Relaxed structures: Pt3Pd4NiSi8

Hydrostatic pressure was applied to Pt3Pd4NiSi8. The atoms and the lattice relaxed at each pressure.

Pt3Pd4NiSi8 (Pm), at 3 GPa, relaxed in LDA (VASP):
{"group": "Pm", "cell": {"a": 5.465, "b": 3.466, "c": 11.789, "beta": 90.1}, "sites": [["Ni", "1a", 0.0045, 0, 0.9046], ["Pd", "1a", 0.0055, 0, 0.4057], ["Pd", "1b", 0.4951, 0.5, 0.1507], ["Pd", "1b", 0.4982, 0.5, 0.6572], ["Pd", "1b", 0.9961, 0.5, 0.5968], ["Pt", "1a", 0.5043, 0, 0.3443], ["Pt", "1a", 0.5069, 0, 0.8467], ["Pt", "1b", 0.9951, 0.5, 0.0895], ["Si", "1a", 0.1658, 0, 0.7189], ["Si", "1a", 0.1755, 0, 0.2084], ["Si", "1a", 0.6792, 0, 0.5421], ["Si", "1a", 0.6875, 0, 0.0343], ["Si", "1b", 0.3061, 0.5, 0.9518], ["Si", "1b", 0.3253, 0.5, 0.4629], ["Si", "1b", 0.8199, 0.5, 0.2885], ["Si", "1b", 0.8348, 0.5, 0.7976]]}

Pt3Pd4NiSi8 (Pm), at 6 GPa, relaxed in LDA (VASP):
{"group": "Pm", "cell": {"a": 5.442, "b": 3.447, "c": 11.741, "beta": 90.11}, "sites": [["Ni", "1a", 0.0052, 0, 0.905], ["Pd", "1a", 0.0064, 0, 0.406], ["Pd", "1b", 0.4942, 0.5, 0.1508], ["Pd", "1b", 0.4974, 0.5, 0.6574], ["Pd", "1b", 0.9953, 0.5, 0.5965], ["Pt", "1a", 0.5052, 0, 0.344], ["Pt", "1a", 0.5078, 0, 0.8463], ["Pt", "1b", 0.9942, 0.5, 0.0892], ["Si", "1a", 0.1651, 0, 0.7191], ["Si", "1a", 0.1746, 0, 0.2086], ["Si", "1a", 0.6784, 0, 0.542], ["Si", "1a", 0.6862, 0, 0.0342], ["Si", "1b", 0.3066, 0.5, 0.9519], ["Si", "1b", 0.3261, 0.5, 0.4631], ["Si", "1b", 0.8211, 0.5, 0.2883], ["Si", "1b", 0.8361, 0.5, 0.7976]]}

Pt3Pd4NiSi8 (Pm), at 9 GPa, relaxed in LDA (VASP):
{"group": "Pm", "cell": {"a": 5.417, "b": 3.431, "c": 11.692, "beta": 90.12}, "sites": [["Ni", "1a", 0.006, 0, 0.9053], ["Pd", "1a", 0.0073, 0, 0.4063], ["Pd", "1b", 0.4933, 0.5, 0.151], ["Pd", "1b", 0.4967, 0.5, 0.6576], ["Pd", "1b", 0.9946, 0.5, 0.5964], ["Pt", "1a", 0.5061, 0, 0.3437], ["Pt", "1a", 0.5087, 0, 0.846], ["Pt", "1b", 0.9933, 0.5, 0.0889], ["Si", "1a", 0.1645, 0, 0.719], ["Si", "1a", 0.1738, 0, 0.2087], ["Si", "1a", 0.6777, 0, 0.5421], ["Si", "1a", 0.685, 0, 0.0342], ["Si", "1b", 0.307, 0.5, 0.9518], ["Si", "1b", 0.3266, 0.5, 0.4632], ["Si", "1b", 0.8222, 0.5, 0.2882], ["Si", "1b", 0.8372, 0.5, 0.7977]]}

Pt3Pd4NiSi8 (Pm), at 12 GPa, relaxed in LDA (VASP):
{"group": "Pm", "cell": {"a": 5.396, "b": 3.414, "c": 11.65, "beta": 90.13}, "sites": [["Ni", "1a", 0.0066, 0, 0.9056], ["Pd", "1a", 0.008, 0, 0.4066], ["Pd", "1b", 0.4925, 0.5, 0.1511], ["Pd", "1b", 0.496, 0.5, 0.6578], ["Pd", "1b", 0.9939, 0.5, 0.5962], ["Pt", "1a", 0.5069, 0, 0.3434], ["Pt", "1a", 0.5096, 0, 0.8456], ["Pt", "1b", 0.9925, 0.5, 0.0886], ["Si", "1a", 0.1639, 0, 0.7191], ["Si", "1a", 0.173, 0, 0.2088], ["Si", "1a", 0.6771, 0, 0.542], ["Si", "1a", 0.6838, 0, 0.034], ["Si", "1b", 0.3074, 0.5, 0.9518], ["Si", "1b", 0.3272, 0.5, 0.4634], ["Si", "1b", 0.8233, 0.5, 0.288], ["Si", "1b", 0.8382, 0.5, 0.7977]]}
